Relaxed structures: BSF

In BSF, one S atom in 16 was replaced by Se or Br. All runs used one cell of 48 atoms, in which the atoms and the lattice relaxed.

BSF (P21/m), relaxed in r2SCAN+D3(BJ)-ATM (our DFT code):
{"group": "P2_1/m", "cell": {"a": 4.971, "b": 3.07, "c": 6.021, "beta": 94.49}, "sites": [["B", "2e", 0.0292, 0.75, 0.3314], ["F", "2e", 0.1872, 0.75, 0.1621], ["S", "2e", 0.2102, 0.75, 0.6416]]}

BSF (P21/m), relaxed in optB88-vdW (CP2K):
{"group": "P2_1/m", "cell": {"a": 4.813, "b": 3.085, "c": 5.939, "beta": 91.07}, "sites": [["B", "2e", 0.0393, 0.75, 0.3285], ["F", "2e", 0.2136, 0.75, 0.1509], ["S", "2e", 0.2105, 0.75, 0.64]]}

Se substituting for S in BSF (P21/m), 1 in 16, relaxed in r2SCAN+D3(BJ) (our DFT code):
48
Lattice="9.9166 0 0.1509 -4.3622 -6.1609 -6.0615 -4.3622 6.1609 -6.0615" pbc="T T T"
F -7.892 -0.77 -11.128
F -2.938 -0.786 -11.068
B -3.817 -0.78 -10.065
B 1.134 -0.777 -9.983
S -5.009 0.768 -9.923
S -0.056 0.773 -9.831
S -3.113 -3.851 -8.179
S -3.094 -0.777 -8.192
S -3.087 2.31 -8.193
S 1.846 -3.851 -8.127
S 1.84 -0.81 -8.103
B -4.313 -2.307 -8.041
B 0.634 -2.331 -7.986
B 0.64 0.715 -7.95
B -4.288 0.768 -8.049
Se 1.98 2.31 -8.029
B -4.288 3.853 -8.049
B 0.64 3.906 -7.95
F -0.255 -2.34 -6.99
F -0.262 0.708 -6.966
F -0.262 3.912 -6.966
F 4.722 -2.294 -6.889
F 4.751 0.767 -6.893
F 4.751 3.854 -6.893
F -3.567 -3.851 -5.133
F -3.53 -0.77 -5.066
F -3.542 2.31 -5.089
F 1.434 -3.851 -5.009
F 1.425 -0.755 -5.007
F 1.418 2.31 -4.988
B 0.555 -3.851 -4.005
B 5.506 -3.851 -3.951
B 0.545 -0.76 -4.003
B 0.533 2.31 -3.989
S -0.647 -2.308 -3.862
B 5.496 -0.763 -3.922
S -0.671 0.771 -3.852
B 5.487 2.31 -3.941
S -0.671 3.85 -3.852
S 4.307 -2.314 -3.77
S 4.282 0.771 -3.806
S 4.282 3.849 -3.806
S 1.268 -0.763 -2.131
S 6.202 -0.731 -2.042
B 0.049 0.766 -1.979
B 4.996 0.791 -1.925
F 4.107 0.8 -0.928
F 9.084 0.754 -0.827

Se substituting for S in BSF (P21/m), 1 in 16, relaxed in rVV10 (our DFT code):
48
Lattice="9.7746 0 0.313 -4.3977 -6.2169 -6.1321 -4.3977 6.2169 -6.1321" pbc="T T T"
F -7.883 -0.776 -11.288
F -2.995 -0.795 -11.149
B -3.892 -0.785 -10.138
B 0.982 -0.783 -9.974
S -5.094 0.776 -10.006
S -0.217 0.779 -9.826
S -3.172 2.331 -8.251
S -3.208 -3.886 -8.227
S -3.183 -0.784 -8.246
S 1.681 -3.886 -8.102
B -4.412 -2.326 -8.1
S 1.674 -0.815 -8.073
B -4.382 0.776 -8.113
B -4.382 3.887 -8.113
B 0.464 -2.352 -7.964
Se 1.82 2.331 -7.988
B 0.461 0.719 -7.924
B 0.461 3.944 -7.924
F -0.442 -2.363 -6.958
F -0.46 0.709 -6.933
F -0.46 3.953 -6.933
F 4.462 -2.313 -6.778
F 4.495 0.775 -6.787
F 4.495 3.888 -6.787
F -3.525 -3.886 -5.223
F -3.486 -0.778 -5.156
F -3.494 2.331 -5.184
F 1.414 -3.886 -5.022
F 1.403 -0.759 -5.017
F 1.396 2.331 -4.989
B 0.517 -3.886 -4.011
B 0.506 -0.769 -4.006
B 0.49 2.331 -3.985
B 5.39 -3.886 -3.867
S -0.696 -2.331 -3.874
S -0.718 0.775 -3.862
B 5.375 2.331 -3.867
S -0.718 3.888 -3.862
B 5.38 -0.771 -3.842
S 4.181 -2.334 -3.694
S 4.162 0.779 -3.732
S 4.162 3.883 -3.732
S 1.214 -0.77 -2.114
B -0.015 0.772 -1.968
S 6.071 -0.739 -1.941
B 4.862 0.798 -1.832
F 3.956 0.809 -0.826
F 8.86 0.759 -0.646

Br substituting for S in BSF (P21/m), 1 in 16, relaxed in r2SCAN+D3(BJ) (our DFT code) (doubtful: the k-mesh, or the interpolation on it, may be too coarse):
48
Lattice="9.8657 0 0.0142 -4.2454 -6.2599 -6.0304 -4.2454 6.2599 -6.0304" pbc="T T T"
F -7.704 -0.774 -11.062
F -2.762 -0.811 -11.039
B -3.647 -0.794 -10.039
B 1.282 -0.835 -10.049
S -4.822 0.787 -9.925
S 0.094 0.772 -9.839
S 1.975 -3.912 -8.199
S -2.947 -0.788 -8.165
S 1.975 -0.842 -8.177
S -2.931 2.347 -8.173
S -2.981 -3.912 -8.126
B 0.776 -2.394 -8.073
B -4.163 -2.337 -8.016
B 0.81 0.654 -8.007
B -4.127 0.783 -8.047
B -4.127 3.912 -8.047
B 0.81 4.041 -8.007
Br 2.173 2.347 -7.881
F -0.115 -2.385 -7.077
F 4.816 -2.316 -7.001
F -0.064 0.731 -7.015
F 4.845 0.786 -7.04
F 4.845 3.909 -7.04
F -0.064 3.964 -7.015
F 6.252 -3.912 -5.085
F -3.447 2.347 -5.053
F 1.518 -3.912 -5.013
F -3.458 -0.791 -5.032
F 1.483 -0.754 -5.008
F 1.469 2.347 -4.949
B 5.236 -3.912 -4.263
B 0.626 -3.912 -4.021
B 0.598 -0.771 -4.009
B 5.528 -0.729 -4.019
B 0.57 2.347 -3.965
B 5.524 2.347 -4.045
S -0.576 -2.352 -3.894
S -0.617 0.777 -3.856
S 4.335 0.793 -3.919
S -0.617 3.918 -3.856
S 4.335 3.902 -3.919
S 4.34 -2.337 -3.809
S 1.299 -0.777 -2.135
S 6.221 -0.723 -2.147
B 0.083 0.772 -1.985
B 5.021 0.829 -2.043
F 4.13 0.82 -1.046
F 9.061 0.751 -0.971

Br substituting for S in BSF (P21/m), 1 in 16, relaxed in rVV10 (our DFT code) (doubtful: the k-mesh, or the interpolation on it, may be too coarse):
48
Lattice="9.7367 0 0.1462 -4.2705 -6.3123 -6.092 -4.2705 6.3123 -6.092" pbc="T T T"
F -7.68 -0.771 -11.201
F -2.807 -0.821 -11.117
B -3.709 -0.802 -10.107
B 1.158 -0.838 -10.051
S -4.889 0.793 -9.997
S -0.048 0.783 -9.844
S -3.058 -3.945 -8.162
S 1.839 -3.945 -8.18
S -3.012 -0.796 -8.217
S 1.837 -0.847 -8.159
S -2.995 2.367 -8.227
B -4.242 -2.353 -8.065
B 0.63 -2.413 -8.064
B -4.195 0.789 -8.103
B -4.195 3.945 -8.103
B 0.662 0.661 -7.989
B 0.662 4.073 -7.989
Br 2.047 2.367 -7.835
F -0.281 -2.405 -7.061
F -0.234 0.733 -6.994
F 4.632 0.791 -6.952
F 4.632 3.943 -6.952
F -0.234 4.001 -6.994
F 4.588 -2.324 -6.911
F -3.582 -3.945 -5.187
F -3.409 -0.807 -5.109
F -3.391 2.367 -5.13
F 1.499 -3.945 -5.032
F 1.463 -0.757 -5.025
F 1.461 2.367 -4.937
B 5.118 -3.945 -4.219
B 0.59 -3.945 -4.029
B 0.562 -0.776 -4.015
B 5.428 -0.74 -3.959
B 0.534 2.367 -3.956
B 5.43 2.367 -3.987
S -0.618 -2.371 -3.905
S -0.661 0.784 -3.862
S 4.23 0.799 -3.87
S 4.23 3.935 -3.87
S -0.661 3.95 -3.862
S 4.223 -2.361 -3.752
S 1.258 -0.782 -2.125
S 6.108 -0.731 -2.067
B 0.029 0.775 -1.973
B 4.901 0.835 -1.972
F 3.989 0.827 -0.97
F 8.859 0.746 -0.819

Br substituting for S in BSF (P21/m), 1 in 16, relaxed in r2SCAN+D3(BJ)-ATM (our DFT code) (doubtful: the k-mesh, or the interpolation on it, may be too coarse):
48
Lattice="9.929 0 0.0169 -4.2743 -6.2622 -6.0558 -4.2743 6.2622 -6.0558" pbc="T T T"
F -7.762 -0.773 -11.102
F -2.789 -0.811 -11.075
B -3.674 -0.794 -10.076
B 1.287 -0.836 -10.086
S -4.85 0.787 -9.962
S 0.1 0.774 -9.874
S -3.009 -3.914 -8.163
S 1.978 -3.914 -8.237
S -2.975 -0.788 -8.201
S 1.98 -0.843 -8.214
S -2.96 2.348 -8.209
B 0.779 -2.395 -8.111
B -4.191 -2.338 -8.053
B -4.156 0.784 -8.084
B -4.156 3.913 -8.084
B 0.817 0.655 -8.041
B 0.817 4.041 -8.041
Br 2.18 2.348 -7.909
F -0.113 -2.386 -7.115
F -0.059 0.73 -7.051
F 4.879 0.787 -7.074
F 4.879 3.91 -7.074
F -0.059 3.967 -7.051
F 4.85 -2.318 -7.036
F 6.283 -3.914 -5.1
F -3.476 2.348 -5.068
F 1.519 -3.914 -5.025
F -3.488 -0.792 -5.046
F 1.486 -0.755 -5.019
F 1.473 2.348 -4.96
B 5.266 -3.914 -4.278
B 5.557 2.348 -4.058
B 0.626 -3.914 -4.032
B 0.6 -0.772 -4.02
B 5.562 -0.73 -4.03
B 0.574 2.348 -3.977
S -0.576 -2.352 -3.906
S -0.615 0.778 -3.869
S 4.368 0.793 -3.932
S -0.615 3.919 -3.869
S 4.368 3.904 -3.932
S 4.374 -2.34 -3.818
S 6.255 -0.722 -2.158
S 1.299 -0.778 -2.145
B 5.054 0.829 -2.055
B 0.083 0.772 -1.997
F 4.162 0.82 -1.059
F 9.125 0.752 -0.98

Br substituting for S in BSF (P21/m), 1 in 16, relaxed in optB88-vdW (CP2K) (doubtful: this method may have relaxed the cell to another structure than the given one):
48
Lattice="9.639 0 0.2559 -4.2955 -6.3078 -6.0867 -4.2955 6.3078 -6.0867" pbc="T T T"
F -7.679 -0.798 -11.201
F -2.846 -0.818 -11.073
B -3.758 -0.8 -10.065
S -4.939 0.792 -9.966
B 1.04 -0.848 -9.947
S -0.151 0.756 -9.771
S -3.082 -0.796 -8.18
S -3.07 2.365 -8.18
S -3.11 -3.942 -8.147
S 1.722 -3.942 -8.085
S 1.716 -0.871 -8.053
B -4.273 0.786 -8.075
B -4.273 3.945 -8.075
B -4.305 -2.36 -8.049
B 0.511 -2.429 -7.977
B 0.48 0.55 -7.945
Br 1.899 2.365 -7.897
B 0.48 4.181 -7.945
F -0.411 -2.421 -6.972
F -0.378 0.686 -6.918
F -0.378 4.045 -6.918
F 4.417 -2.344 -6.787
F 4.446 0.781 -6.816
F 4.446 3.95 -6.816
F -3.484 -3.942 -5.119
F -3.384 -0.779 -5.114
F -3.382 2.365 -5.14
F 1.498 -3.942 -4.982
F 1.45 -0.759 -4.986
F 1.447 2.365 -4.932
B 0.571 -3.942 -3.986
B 0.538 -0.777 -3.978
B 5.189 -3.942 -3.934
S -0.644 -2.369 -3.879
B 5.336 -0.729 -3.86
B 0.518 2.365 -3.942
B 5.332 2.365 -3.886
S -0.684 0.786 -3.847
S 4.134 0.806 -3.774
S -0.684 3.944 -3.847
S 4.134 3.925 -3.774
S 4.144 -2.333 -3.684
S 1.213 -0.781 -2.093
S 6.011 -0.706 -1.966
B -0.01 0.783 -1.962
B 4.807 0.852 -1.89
F 3.885 0.844 -0.885
F 8.712 0.767 -0.701
